Relaxed structures: TiCoNiAl

In TiCoNiAl, every Ni atom was replaced by Cu or Pt. Each began in the structure of TiCoNiAl, and the atoms and the lattice relaxed within its symmetry.

TiCoNiAl (P4mm), relaxed in PBE (GPAW):
{"group": "P4mm", "cell": {"a": 2.96, "c": 5.816}, "sites": [["Al", "1a", 0, 0, 0.7484], ["Co", "1b", 0.5, 0.5, 0.0053], ["Ni", "1b", 0.5, 0.5, 0.5034], ["Ti", "1a", 0, 0, 0.2429]]}

TiCoNiAl (P4mm), relaxed in SCAN (VASP):
{"group": "P4mm", "cell": {"a": 2.906, "c": 5.792}, "sites": [["Al", "1a", 0, 0, 0.7482], ["Co", "1b", 0.5, 0.5, 0.0022], ["Ni", "1b", 0.5, 0.5, 0.5054], ["Ti", "1a", 0, 0, 0.2443]]}

TiCoCuAl (P4mm), relaxed in SCAN (VASP):
{"group": "P4mm", "cell": {"a": 2.81, "c": 6.374}, "sites": [["Al", "1a", 0, 0, 0.759], ["Co", "1b", 0.5, 0.5, 0.9869], ["Cu", "1b", 0.5, 0.5, 0.5224], ["Ti", "1a", 0, 0, 0.2317]]}

TiCoPtAl (P4mm), relaxed in PBE (GPAW):
{"group": "P4mm", "cell": {"a": 3.139, "c": 5.703}, "sites": [["Al", "1a", 0, 0, 0.7601], ["Co", "1b", 0.5, 0.5, 0.0035], ["Pt", "1b", 0.5, 0.5, 0.5054], ["Ti", "1a", 0, 0, 0.231]]}

TiCoPtAl (P4mm), relaxed in SCAN (VASP):
{"group": "P4mm", "cell": {"a": 3.102, "c": 5.586}, "sites": [["Al", "1a", 0, 0, 0.758], ["Co", "1b", 0.5, 0.5, 0.0018], ["Pt", "1b", 0.5, 0.5, 0.5057], ["Ti", "1a", 0, 0, 0.2345]]}

TiCoPtAl (P4mm), held on the lattice of TiCoNiAl, relaxed in PBEsol (Quantum ESPRESSO):
{"group": "P4mm", "cell": {"a": 2.92, "c": 5.752}, "sites": [["Al", "1a", 0, 0, 0.767], ["Co", "1b", 0.5, 0.5, 0.9981], ["Pt", "1b", 0.5, 0.5, 0.5104], ["Ti", "1a", 0, 0, 0.2245]]}

TiCoPtAl (P4mm), held on the lattice of TiCoNiAl, relaxed in PBE (GPAW):
{"group": "P4mm", "cell": {"a": 2.96, "c": 5.816}, "sites": [["Al", "1a", 0, 0, 0.7662], ["Co", "1b", 0.5, 0.5, 0.9985], ["Pt", "1b", 0.5, 0.5, 0.5103], ["Ti", "1a", 0, 0, 0.225]]}

TiCoPtAl (P4mm), held on the lattice of TiCoNiAl, relaxed in SCAN (VASP):
{"group": "P4mm", "cell": {"a": 2.906, "c": 5.793}, "sites": [["Al", "1a", 0, 0, 0.7648], ["Co", "1b", 0.5, 0.5, 0.9952], ["Pt", "1b", 0.5, 0.5, 0.5132], ["Ti", "1a", 0, 0, 0.2268]]}
